Relaxed structures: Ni2Cu3

In Ni2Cu3, every Cu atom was replaced by Co, Ru or Ag. Each began in the structure of Ni2Cu3, and the atoms and the lattice relaxed within its symmetry.

Ni2Cu3 (R-3m), spin-polarized, relaxed in r2SCAN:
{"group": "R-3m", "cell": {"a": 2.488, "c": 30.664}, "sites": [["Cu", "3a", 0, 0, 0], ["Cu", "6c", 0, 0, 0.2006], ["Ni", "6c", 0, 0, 0.3998]]}

Ni2Co3 (R-3m), spin-polarized, relaxed in r2SCAN:
{"group": "R-3m", "cell": {"a": 2.459, "c": 30.407}, "sites": [["Co", "3a", 0, 0, 0], ["Co", "6c", 0, 0, 0.1994], ["Ni", "6c", 0, 0, 0.4]]}

Ni2Co3 (R-3m), spin-polarized, relaxed in PBEsol:
{"group": "R-3m", "cell": {"a": 2.445, "c": 30.107}, "sites": [["Co", "3a", 0, 0, 0], ["Co", "6c", 0, 0, 0.1994], ["Ni", "6c", 0, 0, 0.4]]}

Ni2Ru3 (R-3m), relaxed in r2SCAN:
{"group": "R-3m", "cell": {"a": 2.626, "c": 31.414}, "sites": [["Ni", "6c", 0, 0, 0.3988], ["Ru", "3a", 0, 0, 0], ["Ru", "6c", 0, 0, 0.2005]]}

Ni2Ru3 (R-3m), relaxed in PBEsol:
{"group": "R-3m", "cell": {"a": 2.615, "c": 31.317}, "sites": [["Ni", "6c", 0, 0, 0.3989], ["Ru", "3a", 0, 0, 0], ["Ru", "6c", 0, 0, 0.2005]]}

Ni2Ag3 (R-3m), spin-polarized, relaxed in PBEsol:
{"group": "R-3m", "cell": {"a": 2.731, "c": 32.905}, "sites": [["Ag", "3a", 0, 0, 0], ["Ag", "6c", 0, 0, 0.2036], ["Ni", "6c", 0, 0, 0.3983]]}

Ni2Ru3 (R-3m), held on the lattice of Ni2Cu3, relaxed in r2SCAN:
{"group": "R-3m", "cell": {"a": 2.488, "c": 30.664}, "sites": [["Ni", "6c", 0, 0, 0.399], ["Ru", "3a", 0, 0, 0], ["Ru", "6c", 0, 0, 0.2013]]}

Ni2Ru3 (R-3m), held on the lattice of Ni2Cu3, relaxed in PBEsol:
{"group": "R-3m", "cell": {"a": 2.481, "c": 30.544}, "sites": [["Ni", "6c", 0, 0, 0.399], ["Ru", "3a", 0, 0, 0], ["Ru", "6c", 0, 0, 0.2012]]}
